Relaxed structures: TaW2MoSe8

One point defect at a time was put into TaW2MoSe8: Se vacancy (site 1 of 4); Se vacancy (site 2 of 4); Mo-on-W antisite. The perfect cell has 36 atoms. Its lattice was held, and the atoms relaxed.

A neutral Se vacancy (site 1 of 4) in TaW2MoSe8 (P-6m2), 36-atom cell, relaxed in r2SCAN+rVV10:
{"group": "P31m", "cell": {"a": 5.788, "c": 26.095}, "sites": [["Mo", "3c", 0, 0.6622, 0.0006], ["Se", "1a", 0, 0, 0.4346], ["Se", "1a", 0, 0, 0.5647], ["Se", "1a", 0, 0, 0.9407], ["Se", "2b", "1/3", "2/3", 0.0639], ["Se", "2b", "1/3", "2/3", 0.4346], ["Se", "2b", "1/3", "2/3", 0.5647], ["Se", "2b", "1/3", "2/3", 0.937], ["Se", "3c", 0, 0.6666, 0.6874], ["Se", "3c", 0, 0.6666, 0.312], ["Se", "3c", 0, 0.6669, 0.1855], ["Se", "3c", 0, 0.667, 0.8139], ["Ta", "3c", 0, 0.6667, 0.4997], ["W", "1a", 0, 0, 0.2488], ["W", "1a", 0, 0, 0.7506], ["W", "2b", "1/3", "2/3", 0.2487], ["W", "2b", "1/3", "2/3", 0.7507]]}

A neutral Se vacancy (site 1 of 4) in TaW2MoSe8 (P-6m2), 36-atom cell, relaxed in rVV10:
{"group": "P31m", "cell": {"a": 5.873, "c": 26.197}, "sites": [["Mo", "3c", 0, 0.661, 0.0008], ["Se", "1a", 0, 0, 0.4337], ["Se", "1a", 0, 0, 0.5657], ["Se", "1a", 0, 0, 0.9402], ["Se", "2b", "1/3", "2/3", 0.0651], ["Se", "2b", "1/3", "2/3", 0.4337], ["Se", "2b", "1/3", "2/3", 0.5657], ["Se", "2b", "1/3", "2/3", 0.9361], ["Se", "3c", 0, 0.6665, 0.6867], ["Se", "3c", 0, 0.6666, 0.3126], ["Se", "3c", 0, 0.667, 0.1842], ["Se", "3c", 0, 0.6671, 0.8152], ["Ta", "3c", 0, 0.6667, 0.4997], ["W", "1a", 0, 0, 0.2484], ["W", "1a", 0, 0, 0.7509], ["W", "2b", "1/3", "2/3", 0.2484], ["W", "2b", "1/3", "2/3", 0.751]]}

A neutral Se vacancy (site 2 of 4) in TaW2MoSe8 (P-6m2), 36-atom cell, relaxed in r2SCAN+rVV10:
{"group": "P31m", "cell": {"a": 5.788, "c": 26.095}, "sites": [["Mo", "1a", 0, 0, 0.9993], ["Mo", "2b", "1/3", "2/3", 0.9992], ["Se", "1a", 0, 0, 0.1859], ["Se", "1a", 0, 0, 0.3124], ["Se", "1a", 0, 0, 0.6871], ["Se", "2b", "1/3", "2/3", 0.1859], ["Se", "2b", "1/3", "2/3", 0.3124], ["Se", "2b", "1/3", "2/3", 0.6891], ["Se", "2b", "1/3", "2/3", 0.8141], ["Se", "3c", 0, 0.3329, 0.9362], ["Se", "3c", 0, 0.3332, 0.5652], ["Se", "3c", 0, 0.3334, 0.4351], ["Se", "3c", 0, 0.3335, 0.0623], ["Ta", "1a", 0, 0, 0.5001], ["Ta", "2b", "1/3", "2/3", 0.5002], ["W", "3c", 0, 0.3209, 0.7514], ["W", "3c", 0, 0.3333, 0.2491]]}

A neutral Se vacancy (site 2 of 4) in TaW2MoSe8 (P-6m2), 36-atom cell, relaxed in rVV10:
{"group": "P31m", "cell": {"a": 5.873, "c": 26.197}, "sites": [["Mo", "1a", 0, 0, 0.9992], ["Mo", "2b", "1/3", "2/3", 0.999], ["Se", "1a", 0, 0, 0.1846], ["Se", "1a", 0, 0, 0.3131], ["Se", "1a", 0, 0, 0.6861], ["Se", "2b", "1/3", "2/3", 0.1846], ["Se", "2b", "1/3", "2/3", 0.3131], ["Se", "2b", "1/3", "2/3", 0.6889], ["Se", "2b", "1/3", "2/3", 0.8155], ["Se", "3c", 0, 0.3328, 0.9351], ["Se", "3c", 0, 0.3333, 0.5663], ["Se", "3c", 0, 0.3334, 0.4343], ["Se", "3c", 0, 0.3335, 0.063], ["Ta", "1a", 0, 0, 0.5003], ["Ta", "2b", "1/3", "2/3", 0.5004], ["W", "3c", 0, 0.319, 0.752], ["W", "3c", 0, 0.3333, 0.2489]]}

A neutral Mo-on-W antisite in TaW2MoSe8 (P-6m2), 36-atom cell, relaxed in r2SCAN+rVV10:
{"group": "P31m", "cell": {"a": 5.788, "c": 26.095}, "sites": [["Mo", "1a", 0, 0, 0.7506], ["Mo", "3c", 0, 0.6667, 0.9999], ["Se", "1a", 0, 0, 0.0629], ["Se", "1a", 0, 0, 0.435], ["Se", "1a", 0, 0, 0.5651], ["Se", "1a", 0, 0, 0.9369], ["Se", "2b", "1/3", "2/3", 0.0629], ["Se", "2b", "1/3", "2/3", 0.435], ["Se", "2b", "1/3", "2/3", 0.5651], ["Se", "2b", "1/3", "2/3", 0.9369], ["Se", "3c", 0, 0.666, 0.6874], ["Se", "3c", 0, 0.6661, 0.8137], ["Se", "3c", 0, "2/3", 0.1862], ["Se", "3c", 0, "2/3", 0.3127], ["Ta", "3c", 0, "2/3", 0.5001], ["W", "1a", 0, 0, 0.2495], ["W", "2b", "1/3", "2/3", 0.2495], ["W", "2b", "1/3", "2/3", 0.7506]]}

A neutral Mo-on-W antisite in TaW2MoSe8 (P-6m2), 36-atom cell, relaxed in rVV10:
{"group": "P31m", "cell": {"a": 5.873, "c": 26.197}, "sites": [["Mo", "1a", 0, 0, 0.7508], ["Mo", "3c", 0, 0.6667, 0.9999], ["Se", "1a", 0, 0, 0.0638], ["Se", "1a", 0, 0, 0.4341], ["Se", "1a", 0, 0, 0.5661], ["Se", "1a", 0, 0, 0.936], ["Se", "2b", "1/3", "2/3", 0.0638], ["Se", "2b", "1/3", "2/3", 0.4341], ["Se", "2b", "1/3", "2/3", 0.5661], ["Se", "2b", "1/3", "2/3", 0.9359], ["Se", "3c", 0, 0.6662, 0.6867], ["Se", "3c", 0, 0.6662, 0.8149], ["Se", "3c", 0, "2/3", 0.185], ["Se", "3c", 0, 0.6667, 0.3135], ["Ta", "3c", 0, "2/3", 0.5001], ["W", "1a", 0, 0, 0.2492], ["W", "2b", "1/3", "2/3", 0.2492], ["W", "2b", "1/3", "2/3", 0.7508]]}
